Relaxed structures: TaNbC2

In TaNbC2, every Nb atom was replaced by Ti or Hf. Each began in the structure of TaNbC2, and the atoms and the lattice relaxed within its symmetry.

TaTiC2 (P4/mmm), relaxed in PBEsol (VASP):
{"group": "P4/mmm", "cell": {"a": 3.099, "c": 4.366}, "sites": [["C", "1b", 0, 0, 0.5], ["C", "1c", 0.5, 0.5, 0], ["Ta", "1d", 0.5, 0.5, 0.5], ["Ti", "1a", 0, 0, 0]]}

TaTiC2 (P4/mmm), relaxed in PBE (CP2K):
{"group": "P4/mmm", "cell": {"a": 3.117, "c": 4.393}, "sites": [["C", "1b", 0, 0, 0.5], ["C", "1c", 0.5, 0.5, 0], ["Ta", "1d", 0.5, 0.5, 0.5], ["Ti", "1a", 0, 0, 0]]}

TaHfC2 (P4/mmm), relaxed in PBE (CP2K):
{"group": "P4/mmm", "cell": {"a": 3.215, "c": 4.526}, "sites": [["C", "1b", 0, 0, 0.5], ["C", "1c", 0.5, 0.5, 0], ["Hf", "1a", 0, 0, 0], ["Ta", "1d", 0.5, 0.5, 0.5]]}

TaHfC2 (P4/mmm), held on the lattice of TaNbC2, relaxed in PBEsol (VASP):
{"group": "P4/mmm", "cell": {"a": 3.145, "c": 4.441}, "sites": [["C", "1b", 0, 0, 0.5], ["C", "1c", 0.5, 0.5, 0], ["Hf", "1a", 0, 0, 0], ["Ta", "1d", 0.5, 0.5, 0.5]]}

TaHfC2 (P4/mmm), held on the lattice of TaNbC2, relaxed in LDA (GPAW):
{"group": "P4/mmm", "cell": {"a": 3.122, "c": 4.409}, "sites": [["C", "1b", 0, 0, 0.5], ["C", "1c", 0.5, 0.5, 0], ["Hf", "1a", 0, 0, 0], ["Ta", "1d", 0.5, 0.5, 0.5]]}

TaHfC2 (P4/mmm), held on the lattice of TaNbC2, relaxed in PBE (CP2K):
{"group": "P4/mmm", "cell": {"a": 3.168, "c": 4.474}, "sites": [["C", "1b", 0, 0, 0.5], ["C", "1c", 0.5, 0.5, 0], ["Hf", "1a", 0, 0, 0], ["Ta", "1d", 0.5, 0.5, 0.5]]}
